Ga2Al4P5As (Cm)

The starting structure is that of AlP (F-43m), with 1/3 of the Al replaced by Ga and 1/6 of the P replaced by As in one ordered arrangement.

The geometry is from r2SCAN (VASP, 450 eV cutoff) under symmetry constraints. Single-point runs followed with the hybrid HSE06@PBE (GPAW). Values from PBEsol (VASP) and the machine-learned potential PET-OMAD-S+D3(BJ) follow a separate relaxation.

Computing times, on virtual CPUs of a shared Intel Xeon server
Method | k-points | One run
r2SCAN (VASP) | 8×8×3 | not given
PBEsol (VASP) | 8×8×3 | not given
mBJ (VASP) | 8×8×3 | not given
HSE06@PBE (GPAW) | 4×4×2 | 4.3 min on 2 CPUs
PET-OMAD-S+D3(BJ) | n/a | under 1 s on 1 CPU
One run is the wall time to compute the 12-atom cell from scratch, at fixed geometry with those k-points, plus any analysis of its bands, orbitals and charges, which differs between methods.

The formation energy's elemental references include orthorhombic P.

The crystal is monoclinic (Cm). Its primitive cell in extended XYZ format, in Å:
12
Lattice="-1.9447 6.4493 -0.0002 1.9447 6.4493 -0.0002 0 -4.6849 -9.945" pbc="T T T"
Al 0 8.206 -9.944
Al 0 -2.277 -4.966
Al 0 7.021 -3.258
Al 0 3.514 -1.645
P 0 2.347 -8.731
P 0 -1.178 -7.067
P 0 4.701 -3.708
P 0 1.176 -2.047
P 0 10.551 -0.413
Ga 0 4.68 -8.296
Ga 0 1.153 -6.699
As 0 8.217 -5.385

At 0 K, PET-OMAD-S+D3(BJ) finds no imaginary vibration in a supercell of 48 atoms.

Property | r2SCAN | HSE06@PBE | PBEsol | PET-OMAD-S+D3(BJ)
Band gap (eV) | 1.78 | 2.15 | 1.34 | n/a
Formation energy (eV/atom) | −0.653 | n/a | −0.494 | −0.441
Volume per atom (Å³) | 20.79 | n/a | 20.74 | 20.19
Bulk modulus (GPa) | n/a | n/a | n/a | 84
Harmonic-mean hole mass (m_e) | 0.33 | n/a | 0.31 | n/a

In r2SCAN the gap is indirect; the valence edge is mainly P p and As p.